Relaxed structures: AgCuCr2Se4

Biaxial strain was applied to AgCuCr2Se4 in the (001) plane. Positive strain is tensile. Indices refer to the conventional cell of the ordered crystal (Cm). The atoms and the rest of the lattice relaxed, so that the only stress is the imposed one.

AgCuCr2Se4 (Cm), +1% biaxial strain in the (001) plane, spin-polarized, relaxed in LDA (VASP):
{"group": "Cm", "cell": {"a": 13.244, "b": 3.684, "c": 6.288, "beta": 99.86}, "sites": [["Ag", "2a", 0.2767, 0.5, 0.9182], ["Cr", "2a", 0.0035, 0.5, 0.4986], ["Cr", "2a", 0.4971, 0.5, 0.0055], ["Cu", "2a", 0.2873, 0, 0.4276], ["Se", "2a", 0.0905, 0.5, 0.8714], ["Se", "2a", 0.1064, 0, 0.3725], ["Se", "2a", 0.3895, 0.5, 0.6154], ["Se", "2a", 0.3931, 0, 0.1389]]}

AgCuCr2Se4 (Cm), +2% biaxial strain in the (001) plane, spin-polarized, relaxed in LDA (VASP):
{"group": "Cm", "cell": {"a": 13.376, "b": 3.721, "c": 6.223, "beta": 100.37}, "sites": [["Ag", "2a", 0.2759, 0.5, 0.9149], ["Cr", "2a", 0.0037, 0.5, 0.4988], ["Cr", "2a", 0.497, 0.5, 0.0053], ["Cu", "2a", 0.2871, 0, 0.428], ["Se", "2a", 0.0907, 0.5, 0.8764], ["Se", "2a", 0.1064, 0, 0.3765], ["Se", "2a", 0.3902, 0.5, 0.613], ["Se", "2a", 0.393, 0, 0.1351]]}

AgCuCr2Se4 (Cm), +3% biaxial strain in the (001) plane, spin-polarized, relaxed in LDA (VASP):
{"group": "Cm", "cell": {"a": 13.507, "b": 3.757, "c": 6.159, "beta": 100.86}, "sites": [["Ag", "2a", 0.2752, 0.5, 0.9117], ["Cr", "2a", 0.0038, 0.5, 0.499], ["Cr", "2a", 0.497, 0.5, 0.0051], ["Cu", "2a", 0.287, 0, 0.4289], ["Se", "2a", 0.091, 0.5, 0.8812], ["Se", "2a", 0.1065, 0, 0.3806], ["Se", "2a", 0.3907, 0.5, 0.6104], ["Se", "2a", 0.393, 0, 0.1311]]}

AgCuCr2Se4 (Cm), +3% biaxial strain in the (001) plane, other dimensions held, spin-polarized, relaxed in LDA (VASP):
{"group": "Cm", "cell": {"a": 13.507, "b": 3.757, "c": 6.361, "beta": 99.6}, "sites": [["Ag", "2a", 0.2233, 0, 0.0767], ["Cr", "2a", 0.0025, 0, 0.996], ["Cr", "2a", 0.4969, 0, 0.502], ["Cu", "2a", 0.2125, 0.5, 0.5727], ["Se", "2a", 0.1053, 0.5, 0.8614], ["Se", "2a", 0.1104, 0, 0.3841], ["Se", "2a", 0.395, 0.5, 0.6287], ["Se", "2a", 0.4099, 0, 0.1303]]}
